Triclinic C8H5FN2O6 from first principles

This crystal was built from C8H5ClN2O6 (P-1) by replacing Cl by F.

The geometry is from rVV10 (our DFT code, 420 eV cutoff) under symmetry constraints. Single-point runs followed with the hybrid HSE06+D3(BJ) (VASP).

Computing times, on virtual CPUs of a shared AMD EPYC server
Method | k-points | One run
rVV10 (our DFT code) | 4×2×2 | 40 s on 1 CPU
r2SCAN+D3(BJ) (VASP) | 4×2×2 | not given
v2-sregTM (VASP) | 4×2×2 | not given
HISS+SOC (our DFT code) | 2×1×1 | 2.1 min on 2 CPUs
HSE06+D3(BJ) (VASP) | 3×2×2 | not given
One run is the wall time to compute the 44-atom cell from scratch, at fixed geometry with those k-points, plus any analysis of its bands, orbitals and charges, which differs between methods. Semilocal runs correct the energies, forces and stresses of HSE06+D3(BJ) (VASP) for a coarse k-mesh, and a single run's time leaves them out.

The formation energy's elemental references include diamond-cubic C. The HSE06+D3(BJ) k-mesh is coarse, which can put its gap about 0.05 eV off.

Triclinic, P-1 (No. 2), with a = 4.805 Å, b = 9.212 Å, c = 10.827 Å, α = 74.3°, β = 85.9°, γ = 86.1°
H 2i (0.222, 0.364, 0.6030), 2i (0.594, 0.028, 0.0825), 2i (0.059, 0.540, 0.2094), 2i (0.322, 0.387, 0.2470), 2i (0.325, 0.519, 0.0897)
C 2i (0.192, 0.247, 0.6557), 2i (0.002, 0.166, 0.6125), 2i (0.046, 0.984, 0.3196), 2i (0.899, 0.050, 0.2101), 2i (0.295, 0.028, 0.8321), 2i (0.338, 0.178, 0.7653), 2i (0.457, 0.740, 0.1836), 2i (0.277, 0.504, 0.1926)
N 2i (0.149, 0.756, 0.5030), 2i (0.961, 0.206, 0.1358)
O 2i (0.089, 0.624, 0.5582), 2i (0.671, 0.175, 0.4620), 2i (0.190, 0.223, 0.0748), 2i (0.781, 0.307, 0.1403), 2i (0.464, 0.592, 0.2417), 2i (0.300, 0.804, 0.0988)
F 2i (0.226, 0.068, 0.3554)

Property | rVV10 | HSE06+D3(BJ)
Band gap (eV) | 2.52 | 3.93
Formation energy (eV/atom) | −0.370 | n/a
Volume per atom (Å³) | 10.44 | n/a
Bulk modulus (GPa) | 12 | n/a

In rVV10 the gap is nearly direct; the valence edge is mainly O p and C p; the conduction edge is mainly O p, C p and N p. The machine-learned potential SevenNet-l3i5+D3(BJ) has no result, as its relaxation didn't settle in 90 steps.

At 0 K, rVV10 finds no imaginary vibration at the zone centre.